Monoclinic Ge2Sb4STe7 from first principles

The starting structure is that of GeSb2Te4 (R3m), with 1/8 of the Te replaced by S in one ordered arrangement.

Our DFT code relaxed the cell in r2SCAN+rVV10, with our DFT code's soft PAW datasets, plane waves to 500 eV, Gaussian smearing of 0.02 eV. That geometry also served for the hybrid HSE06 (VASP). A copy was also relaxed with rVV10 (our DFT code).

Computing times, on virtual CPUs of a shared AMD EPYC server
Method | k-points | One run
r2SCAN+rVV10 (our DFT code) | 4×6×2 | 2.3 min on 2 CPUs
r2SCAN+rVV10 (VASP) | 4×6×2 | not given
rVV10 (our DFT code) | 4×6×2 | 94 s on 2 CPUs
MS1 (VASP) | 4×6×2 | not given
r2SCAN (our DFT code) | 4×6×2 | 72 s on 2 CPUs
HSE06 (VASP) | 2×4×1 | not given
HSE12s+SOC (our DFT code) | 2×4×1 | 10 min on 6 CPUs
One run is the wall time to compute the 14-atom cell from scratch, at fixed geometry with those k-points, plus any analysis of its bands, orbitals and charges, which differs between methods. Semilocal runs correct the energies, forces and stresses of HSE12s+SOC (our DFT code) for a coarse k-mesh, and a single run's time leaves them out.

Spin-orbit coupling is left out of the properties listed below, though the crystal holds Sb and Te. The formation energy's elemental references include the S8 molecule.

Monoclinic, Pm (No. 6), with a = 7.261 Å, b = 4.197 Å, c = 14.063 Å, β = 100.1°
S 1a (0.870, 0, 0.6297)
Ge 1a (0.592, 0, 0.7054), 1b (0.046, 1/2, 0.7049)
Sb 1a (0.430, 0, 0.2829), 1a (0.998, 0, 0.9870), 1b (0.928, 1/2, 0.2833), 1b (0.494, 1/2, 0.9925)
Te 1a (0.134, 0, 0.4075), 1a (0.710, 0, 0.1331), 1a (0.286, 0, 0.8612), 1b (0.373, 1/2, 0.6086), 1b (0.641, 1/2, 0.4076), 1b (0.212, 1/2, 0.1333), 1b (0.785, 1/2, 0.8628)

Sb has 6 Te at 2.95 to 3.20 Å.

Property | r2SCAN+rVV10 | HSE06 | rVV10
Band gap (eV) | 0.31 | 0.52 | 0.27
Formation energy (eV/atom) | −0.102 | n/a | −0.125
Volume per atom (Å³) | 30.13 | n/a | 31.74
Harmonic-mean hole mass (m_e) | 0.43 | n/a | n/a
Highest TO phonon at Γ (cm⁻¹) | n/a | n/a | 207

In r2SCAN+rVV10 the gap is nearly direct.

At 0 K, rVV10 finds a vibration that is very soft or unstable.